Relaxed structures: CdHg2STe2

One point defect at a time was put into CdHg2STe2: Cd-on-S antisite; Cd vacancy; Te vacancy. The perfect cell has 24 atoms. Its lattice was held, and the atoms relaxed.

CdHg2STe2 (C2), relaxed in r2SCAN:
{"group": "C2", "cell": {"a": 7.669, "b": 4.757, "c": 10.226, "beta": 95.53}, "sites": [["Cd", "2a", 0, 0.3711, 0], ["Hg", "4c", 0.133, 0.8393, 0.6573], ["S", "2b", 0, 0.5146, 0.5], ["Te", "4c", 0.2423, 0.7179, 0.1667]]}

CdHg2STe2 (C2), relaxed in PBEsol:
{"group": "C2", "cell": {"a": 7.56, "b": 4.547, "c": 9.935, "beta": 93.49}, "sites": [["Cd", "2a", 0, 0.3799, 0], ["Hg", "4c", 0.1503, 0.8261, 0.6541], ["S", "2b", 0, 0.4892, 0.5], ["Te", "4c", 0.2333, 0.7394, 0.1714]]}

A neutral Cd-on-S antisite in CdHg2STe2 (C2), 24-atom cell, relaxed in r2SCAN:
24
Lattice="7.66 4.7571 0.3767 -7.66 4.7571 -0.3767 0.4852 -4.7571 10.2146" pbc="T T T"
Cd 0 3.48 0
Cd 0 7.666 0
Cd 3.85 5.329 0.238
Te -5.626 3.693 1.418
Te -1.698 1.521 1.472
Te -1.668 5.858 1.486
Te 2.215 3.63 1.96
Hg -2.654 3.199 3.31
Hg 1.148 0.776 3.504
Hg 5.739 3.275 3.631
Hg 1.309 5.48 3.62
S -7.292 2.286 4.774
S -3.587 4.691 4.919
S 0.117 2.286 5.064
Cd 4.073 4.453 5.296
Hg -4.521 3.199 6.528
Hg -0.824 0.723 6.594
Hg -0.663 5.533 6.711
Hg 2.406 3.275 6.961
Te -1.73 -1.127 8.254
Te -5.477 1.521 8.366
Te -1.549 3.693 8.42
Te 2.153 1.1 8.729
Cd -3.365 0.572 9.977

A neutral Cd-on-S antisite in CdHg2STe2 (C2), 24-atom cell, relaxed in PBEsol:
24
Lattice="7.5561 4.5471 0.2324 -7.5561 4.5471 -0.2324 0.3001 -4.5471 9.9304" pbc="T T T"
Cd 0 3.34 0
Cd 0 7.361 0
Cd 3.807 5.06 0.146
Te -1.606 1.35 1.483
Te -5.489 3.412 1.533
Te -1.627 5.551 1.533
Te 2.223 3.378 1.892
Hg -2.546 3.071 3.306
Hg 1.306 0.801 3.459
Hg 5.713 3.25 3.467
Hg 1.321 5.25 3.555
S -7.307 2.275 4.773
S 0.051 2.275 4.925
S 3.928 0.012 5.081
Cd 3.928 4.34 5.081
Hg -1.021 0.703 6.375
Hg -4.71 3.071 6.392
Hg -1.006 5.348 6.471
Hg 2.144 3.25 6.696
Te -1.923 -1.169 8.038
Te -5.65 1.35 8.215
Te -1.767 3.412 8.165
Te 1.927 1.004 8.397
Cd -3.507 0.513 9.784

A neutral Cd vacancy in CdHg2STe2 (C2), 24-atom cell, relaxed in r2SCAN:
23
Lattice="7.66 4.7571 0.3767 -7.66 4.7571 -0.3767 0.4852 -4.7571 10.2146" pbc="T T T"
Cd 0.011 7.715 0.045
Cd 3.83 5.383 0.188
Te -5.51 4.138 1.066
Te -1.794 1.321 1.613
Te -1.64 6.001 1.653
Te 2.063 3.696 1.792
Hg -2.778 3.091 3.323
Hg 0.968 5.514 3.394
Hg 1.184 0.78 3.483
Hg 5.119 3.072 3.76
S -3.713 4.623 4.879
S 0.243 2.25 5.107
S 0.243 7.035 5.107
S 4.198 4.623 5.336
Hg -4.634 3.072 6.454
Hg -0.699 0.78 6.732
Hg -0.482 5.514 6.821
Hg 3.263 3.091 6.891
Te -5.535 1.244 8.185
Te -1.578 3.696 8.423
Te 2.279 1.321 8.601
Te -1.665 -0.619 8.772
Cd 0.474 -1.799 10.169

A neutral Cd vacancy in CdHg2STe2 (C2), 24-atom cell, relaxed in PBEsol:
23
Lattice="7.5561 4.5471 0.2324 -7.5561 4.5471 -0.2324 0.3001 -4.5471 9.9304" pbc="T T T"
Cd 0.1 2.752 0.018
Cd 3.778 5.058 0.116
Te -5.484 3.598 1.32
Te -1.69 1.137 1.644
Te -1.748 5.619 1.618
Te 2.067 3.546 1.855
Hg 0.971 5.665 3.106
Hg -2.628 2.992 3.317
Hg 1.257 0.713 3.487
Hg 5.088 2.954 3.621
S -3.494 -0.04 4.916
S 0.15 -2.07 4.965
S 3.795 -0.04 5.014
S 0.15 2.249 4.965
Hg -4.788 2.954 6.309
Hg -0.957 0.713 6.443
Hg 2.928 2.992 6.613
Hg 6.885 1.118 7.056
Te -5.508 1.072 8.08
Te -1.767 3.546 8.075
Te 1.991 1.137 8.287
Te -1.772 -0.949 8.378
Cd 0.2 2.752 9.912

A neutral Te vacancy in CdHg2STe2 (C2), 24-atom cell, relaxed in r2SCAN:
23
Lattice="7.66 4.7571 0.3767 -7.66 4.7571 -0.3767 0.4852 -4.7571 10.2146" pbc="T T T"
Cd -4.404 6.073 0.403
Te -1.582 1.602 1.368
Te 1.865 3.869 1.397
Te -1.79 6.1 1.465
Te -5.651 3.781 1.596
Hg -2.498 3.22 3.274
Hg 1.319 5.369 3.544
Hg 5.043 3.15 3.596
Hg 0.845 0.439 3.906
S -3.418 4.683 4.922
S 3.978 4.768 4.98
S 0.262 6.883 5.075
S -0.151 1.79 5.536
Hg -4.318 3.125 6.478
Hg -0.695 5.302 6.57
Hg 3.239 3.351 6.738
Hg -0.313 0.136 7.458
Te -5.357 1.367 8.17
Te -1.517 3.66 8.471
Te 2.533 1.593 8.566
Cd 0.169 -1.511 9.552
Cd 0.619 3.07 10.206
Cd 4.453 0.674 10.404

A neutral Te vacancy in CdHg2STe2 (C2), 24-atom cell, relaxed in PBEsol:
23
Lattice="7.5561 4.5471 0.2324 -7.5561 4.5471 -0.2324 0.3001 -4.5471 9.9304" pbc="T T T"
Cd 3.848 5.053 0.131
Cd 0.109 7.437 0.063
Cd -4.304 5.768 0.409
Te -1.549 1.382 1.355
Te 1.739 3.616 1.37
Te -1.739 5.693 1.484
Te -5.462 3.481 1.683
Hg -2.248 2.861 3.503
Hg 5.065 3.008 3.464
Hg 1.405 5.264 3.493
Hg 0.895 0.464 3.726
S -3.444 4.533 4.797
S 3.89 4.664 4.754
S 0.085 6.742 4.911
S -0.204 1.89 5.251
Hg -0.956 5.113 6.319
Hg -4.505 3.151 6.426
Hg 3.023 3.309 6.515
Hg -0.591 0.253 7.218
Te -5.567 1.288 7.996
Te 2.271 1.456 8.23
Te -1.683 3.392 8.213
Cd -0.126 -1.43 9.292
